Relaxed structures: BaMgAu2Zn

In BaMgAu2Zn, a fraction x of the Zn atoms was replaced by Cd. Every composition used one cell of 15 atoms with 3 of these sites, and the atoms and the lattice relaxed.

BaMgAu2Zn (C2), relaxed in PBEsol (GPAW):
{"group": "C2", "cell": {"a": 6.229, "b": 18.538, "c": 6.812, "beta": 117.14}, "sites": [["Au", "4c", 0.1161, 0.8314, 0.2431], ["Au", "4c", 0.1198, 0.1702, 0.2411], ["Au", "4c", 0.1228, 0.4984, 0.2397], ["Ba", "2a", 0, 0.3327, 0], ["Ba", "2a", 0, 0.6683, 0], ["Ba", "2a", 0, 0.9989, 0], ["Mg", "2b", 0, 0.0841, 0.5], ["Mg", "2b", 0, 0.4136, 0.5], ["Mg", "2b", 0, 0.5856, 0.5], ["Zn", "2b", 0, 0.2509, 0.5], ["Zn", "2b", 0, 0.7507, 0.5], ["Zn", "2b", 0, 0.9151, 0.5]]}

Ba3Mg3Au6Zn2Cd (C2), relaxed in PBEsol (GPAW):
{"group": "C2", "cell": {"a": 6.249, "b": 18.612, "c": 6.886, "beta": 116.92}, "sites": [["Au", "4c", 0.1052, 0.1664, 0.2348], ["Au", "4c", 0.1216, 0.4983, 0.238], ["Au", "4c", 0.1237, 0.8353, 0.2348], ["Ba", "2a", 0, 0.3325, 0], ["Ba", "2a", 0, 0.6682, 0], ["Ba", "2a", 0, 0.9994, 0], ["Cd", "2b", 0, 0.7513, 0.5], ["Mg", "2b", 0, 0.0819, 0.5], ["Mg", "2b", 0, 0.4151, 0.5], ["Mg", "2b", 0, 0.5849, 0.5], ["Zn", "2b", 0, 0.2509, 0.5], ["Zn", "2b", 0, 0.9157, 0.5]]}

Ba3Mg3Au6ZnCd2 (C2), relaxed in PBEsol (GPAW):
{"group": "C2", "cell": {"a": 6.28, "b": 18.722, "c": 6.946, "beta": 116.8}, "sites": [["Au", "4c", 0.1078, 0.5024, 0.232], ["Au", "4c", 0.1096, 0.8314, 0.23], ["Au", "4c", 0.1261, 0.1663, 0.2324], ["Ba", "2a", 0, 0.3326, 0], ["Ba", "2a", 0, 0.668, 0], ["Ba", "2a", 0, 0.9991, 0], ["Cd", "2b", 0, 0.2492, 0.5], ["Cd", "2b", 0, 0.9168, 0.5], ["Mg", "2b", 0, 0.0837, 0.5], ["Mg", "2b", 0, 0.4149, 0.5], ["Mg", "2b", 0, 0.5859, 0.5], ["Zn", "2b", 0, 0.7499, 0.5]]}

BaMgAu2Cd (C2), relaxed in PBEsol (GPAW):
{"group": "C2", "cell": {"a": 6.294, "b": 18.824, "c": 7.006, "beta": 116.62}, "sites": [["Au", "4c", 0.1074, 0.5023, 0.2306], ["Au", "4c", 0.1129, 0.1624, 0.2278], ["Au", "4c", 0.1194, 0.8353, 0.2251], ["Ba", "2a", 0, 0.3325, 0], ["Ba", "2a", 0, 0.6682, 0], ["Ba", "2a", 0, 0.9992, 0], ["Cd", "2b", 0, 0.2491, 0.5], ["Cd", "2b", 0, 0.7505, 0.5], ["Cd", "2b", 0, 0.9171, 0.5], ["Mg", "2b", 0, 0.0821, 0.5], ["Mg", "2b", 0, 0.4162, 0.5], ["Mg", "2b", 0, 0.585, 0.5]]}
